Relaxed structures: Na3VO4

Films of Na3VO4 with (100) faces were cut to different thicknesses. Each has the bulk's composition, and bare surfaces. The in-plane lattice was held at the bulk's, and all atoms relaxed.

The (100) surface of Na3VO4 (I-42m), 5.0 Å film, relaxed in PBEsol (Quantum ESPRESSO):
16
Lattice="5.0076 0 0 0 9.52 0 0 0 17.4816" pbc="T T F"
Na 2.504 0 6.875
O 1.874 3.502 7.128
O 3.133 6.018 7.128
Na 4.968 2.717 7.831
Na 0.039 6.803 7.831
V 2.504 4.76 8.072
O 1.152 0.747 8.348
O 3.855 8.773 8.348
O 3.656 4.013 9.134
O 1.351 5.507 9.134
V 0 0 9.41
Na 2.465 2.043 9.65
Na 2.543 7.477 9.65
O 4.378 1.258 10.353
O 0.629 8.262 10.353
Na 0 4.76 10.607

The (100) surface of Na3VO4 (I-42m), 7.5 Å film, relaxed in PBEsol (Quantum ESPRESSO):
24
Lattice="5.0076 0 0 0 9.52 0 0 0 19.9754" pbc="T T F"
O 1.817 3.537 6.488
O 3.191 5.983 6.488
Na 0.029 2.745 7.343
Na 4.979 6.775 7.343
V 2.504 4.76 7.433
Na 2.504 0 7.774
O 3.63 3.94 8.485
O 1.377 5.58 8.485
O 0.962 1.009 8.973
O 4.046 8.511 8.973
V 0 0 9.988
Na 2.504 2.667 9.988
Na 0 4.76 9.988
Na 2.504 6.853 9.988
O 4.046 1.009 11.002
O 0.962 8.511 11.002
O 1.377 3.94 11.49
O 3.63 5.58 11.49
Na 2.504 0 12.202
V 2.504 4.76 12.542
Na 4.979 2.745 12.632
Na 0.029 6.775 12.632
O 3.191 3.537 13.487
O 1.817 5.983 13.487

The (100) surface of Na3VO4 (I-42m), 10.0 Å film, relaxed in PBEsol (Quantum ESPRESSO):
32
Lattice="5.0076 0 0 0 9.52 0 0 0 22.4691" pbc="T T F"
O 1.972 3.44 6.736
O 3.035 6.08 6.736
Na 2.504 0 7.533
Na 0.015 2.84 7.47
Na 4.992 6.68 7.47
V 2.504 4.76 7.666
O 0.96 1.02 8.732
O 3.711 4.111 8.727
O 1.296 5.409 8.727
O 4.047 8.5 8.732
V 0 0 9.739
Na 2.428 2.575 9.886
Na 2.579 6.945 9.886
Na 0 4.76 10.386
O 4.022 1.021 10.707
O 0.986 8.499 10.707
O 1.518 3.739 11.762
O 3.489 5.781 11.762
Na 2.504 0 12.084
Na 4.932 2.185 12.583
Na 0.075 7.335 12.583
V 2.504 4.76 12.73
O 1.208 0.649 13.742
O 3.464 3.74 13.737
O 1.544 5.78 13.737
O 3.8 8.871 13.742
V 0 0 14.803
Na 0 4.76 14.936
Na 2.519 1.92 14.999
Na 2.488 7.6 14.999
O 4.476 1.32 15.733
O 0.531 8.2 15.733

The (100) surface of Na3VO4 (I-42m), 12.5 Å film, relaxed in PBEsol (Quantum ESPRESSO):
40
Lattice="5.0076 0 0 0 9.52 0 0 0 24.9628" pbc="T T F"
O 1.902 3.483 6.62
O 3.106 6.037 6.62
Na 0.008 2.802 7.374
Na 4.999 6.718 7.374
V 2.504 4.76 7.561
Na 2.504 0 7.693
O 3.677 4.021 8.609
O 1.33 5.499 8.609
O 0.908 1.05 8.832
O 4.099 8.47 8.832
V 0 0 9.861
Na 2.483 2.52 9.859
Na 2.525 7 9.859
Na 0 4.76 10.189
O 3.963 0.933 10.857
O 1.045 8.587 10.857
O 1.513 3.731 11.527
O 3.495 5.789 11.527
Na 2.504 0 12.481
Na 0 2.287 12.481
V 2.504 4.76 12.481
Na 0 7.233 12.481
O 3.495 3.731 13.436
O 1.513 5.789 13.436
O 1.045 0.933 14.106
O 3.963 8.587 14.106
Na 0 4.76 14.774
V 0 0 15.102
Na 2.525 2.52 15.104
Na 2.483 7 15.104
O 4.099 1.05 16.131
O 0.908 8.47 16.131
O 1.33 4.021 16.354
O 3.677 5.499 16.354
Na 2.504 0 17.27
V 2.504 4.76 17.402
Na 4.999 2.802 17.589
Na 0.008 6.718 17.589
O 3.106 3.483 18.343
O 1.902 6.037 18.343
